Sn4TeSSe2 (P4/mmm)

This crystal was derived from Pb2SSe (Pmm2; itself made from PbS by substitution) by replacing Pb by Cd, then replacing Cd by Sn, then making a 1 + 1 superlattice of S and Te (001) planes.

Structure relaxed by PBE in the program GPAW. Relaxed separately: the machine-learned potential SevenNet-l3i5 and optB88-vdW (VASP).

Computing times, on virtual CPUs of a shared server
Method | k-points | One run
PBE (GPAW) | 6×6×2 | 3 min on 2 CPUs
optB88-vdW (VASP) | 6×6×2 | not given
r2SCAN (VASP) | 6×6×2 | not given
HSE06 (PySCF) | 4×4×1 | not given
SevenNet-l3i5 | n/a | under 1 s on 1 CPU
One run is the wall time to compute the 8-atom cell from scratch, at fixed geometry with those k-points, plus any analysis of its bands, orbitals and charges, which differs between methods.

A machine-learned potential finds that this structure, once disturbed, distorts and gains at least 12 meV per atom. The formation energy's elemental references include the S8 molecule.

Method | Formation energy (eV/atom) | Volume per atom (Å³)
PBE | −0.359 | 28.24
SevenNet-l3i5 | −0.368 | 28.26
optB88-vdW | −0.450 | 28.37

It has no band gap in PBE.

The polar vibrations of monochalcogenides of Ge, Sn or Pb are sensitive to the pseudopotential, the basis and, with a narrow gap or none, the k-mesh. Under one functional, two programs can differ on them by tens of cm⁻¹, and even on whether the cell is stable, so a difference between methods needn't come from the functional. At 0 K, local-orbital PBEsol in the program CP2K finds it unstable, with imaginary vibration at the zone centre (down to 54i cm⁻¹).

The crystal is tetragonal (P4/mmm). Its primitive cell in JSON:
{"lattice_angstrom": [[4.3083, 0.0, 0.0], [0.0, 4.3083, 0.0], [0.0, 0.0, 12.1721]], "species": ["Te", "S", "Se", "Se", "Sn", "Sn", "Sn", "Sn"], "fractional": [[0.0, 0.25, 0.25], [0.0, 0.25, 0.75], [0.5, 0.75, 0.9967], [0.5, 0.75, 0.5033], [0.0, 0.25, 0.9857], [0.0, 0.25, 0.5143], [0.5, 0.75, 0.25], [0.5, 0.75, 0.75]]}